Relaxed structures: Sc8Te3Se

In Sc8Te3Se, every Sc atom was replaced by Al, Ga, Y or In. Each began in the structure of Sc8Te3Se, and the atoms and the lattice relaxed within its symmetry.

Sc8Te3Se (Amm2), relaxed in PBEsol:
{"group": "Amm2", "cell": {"a": 5.673, "b": 5.673, "c": 15.767}, "sites": [["Sc", "2a", 0, 0, 0.1778], ["Sc", "2a", 0, 0, 0.8135], ["Sc", "2b", 0.5, 0, 0.3198], ["Sc", "2b", 0.5, 0, 0.6783], ["Sc", "8f", 0.2479, 0.2477, 0.5028], ["Se", "2a", 0, 0, 0.6354], ["Te", "2a", 0, 0, 0.3622], ["Te", "2b", 0.5, 0, 0.1388], ["Te", "2b", 0.5, 0, 0.8632]]}

Al8Te3Se (Amm2), unstable to distortion according to a learned potential, relaxed in r2SCAN (doubtful: it relaxed to a cell whose proportions differ from the given one's by over 8%):
{"group": "Amm2", "cell": {"a": 5.231, "b": 5.231, "c": 20.316}, "sites": [["Al", "2a", 0, 0, 0.1156], ["Al", "2a", 0, 0, 0.8874], ["Al", "2b", 0.5, 0, 0.3876], ["Al", "2b", 0.5, 0, 0.6155], ["Al", "8f", 0.2499, 0.2499, 0.5], ["Se", "2a", 0, 0, 0.6539], ["Te", "2a", 0, 0, 0.3346], ["Te", "2b", 0.5, 0, 0.1709], ["Te", "2b", 0.5, 0, 0.8344]]}

Ga8Te3Se (Amm2), unstable to distortion according to a learned potential, relaxed in r2SCAN:
{"group": "Amm2", "cell": {"a": 6.122, "b": 6.21, "c": 15.053}, "sites": [["Ga", "2a", 0, 0, 0.1714], ["Ga", "2a", 0, 0, 0.8475], ["Ga", "2b", 0.5, 0, 0.3455], ["Ga", "2b", 0.5, 0, 0.6496], ["Ga", "8f", 0.2435, 0.2463, 0.4973], ["Se", "2a", 0, 0, 0.3432], ["Te", "2a", 0, 0, 0.6582], ["Te", "2b", 0.5, 0, 0.1542], ["Te", "2b", 0.5, 0, 0.8411]]}

Y8Te3Se (Amm2), relaxed in r2SCAN:
{"group": "Amm2", "cell": {"a": 6.112, "b": 6.112, "c": 17.177}, "sites": [["Se", "2a", 0, 0, 0.3639], ["Te", "2a", 0, 0, 0.6375], ["Te", "2b", 0.5, 0, 0.137], ["Te", "2b", 0.5, 0, 0.8617], ["Y", "2a", 0, 0, 0.186], ["Y", "2a", 0, 0, 0.8199], ["Y", "2b", 0.5, 0, 0.3197], ["Y", "2b", 0.5, 0, 0.6821], ["Y", "8f", 0.2482, 0.2483, 0.4981]]}
